Relaxed structures: ZrNb2MoN4

Biaxial strain was applied to ZrNb2MoN4 in the (11-20) plane. Positive strain is tensile. The atoms and the rest of the lattice relaxed, so that the only stress is the imposed one.

ZrNb2MoN4 (P-3m1), -2% biaxial strain in the (11-20) plane, relaxed in PBEsol (VASP):
{"group": "C2/m", "cell": {"a": 4.969, "b": 2.981, "c": 11.36, "beta": 90.0}, "sites": [["Mo", "2a", 0, 0, 0], ["N", "4i", 0.1614, 0.5, 0.3658], ["N", "4i", 0.1619, 0.5, 0.8803], ["Nb", "4i", 0.0006, 0, 0.2455], ["Zr", "2c", 0, 0, 0.5]]}

ZrNb2MoN4 (P-3m1), -1% biaxial strain in the (11-20) plane, relaxed in PBEsol (VASP):
{"group": "C2/m", "cell": {"a": 5.02, "b": 2.954, "c": 11.476, "beta": 90.0}, "sites": [["Mo", "2a", 0, 0, 0], ["N", "4i", 0.1641, 0.5, 0.3652], ["N", "4i", 0.1644, 0.5, 0.8805], ["Nb", "4i", 0.0004, 0, 0.2454], ["Zr", "2c", 0, 0, 0.5]]}

ZrNb2MoN4 (P-3m1), +1% biaxial strain in the (11-20) plane, relaxed in PBEsol (VASP):
{"group": "C2/m", "cell": {"a": 5.121, "b": 2.906, "c": 11.708, "beta": 90.0}, "sites": [["Mo", "2a", 0, 0, 0], ["N", "4i", 0.1685, 0.5, 0.881], ["N", "4i", 0.1687, 0.5, 0.3641], ["Nb", "4i", 0.0004, 0, 0.7546], ["Zr", "2c", 0, 0, 0.5]]}

ZrNb2MoN4 (P-3m1), +2% biaxial strain in the (11-20) plane, relaxed in PBEsol (VASP):
{"group": "C2/m", "cell": {"a": 5.172, "b": 2.887, "c": 11.823, "beta": 90.0}, "sites": [["Mo", "2a", 0, 0, 0], ["N", "4i", 0.1702, 0.5, 0.8813], ["N", "4i", 0.1703, 0.5, 0.3636], ["Nb", "4i", 0.0008, 0, 0.7547], ["Zr", "2c", 0, 0, 0.5]]}

ZrNb2MoN4 (P-3m1), +2% biaxial strain in the (11-20) plane, other dimensions held, relaxed in PBEsol (VASP):
{"group": "C2/m", "cell": {"a": 5.172, "b": 2.927, "c": 11.823, "beta": 90.0}, "sites": [["Mo", "2a", 0, 0, 0], ["N", "4i", 0.1686, 0.5, 0.8812], ["N", "4i", 0.1688, 0.5, 0.3634], ["Nb", "4i", 0.0005, 0, 0.7548], ["Zr", "2c", 0, 0, 0.5]]}
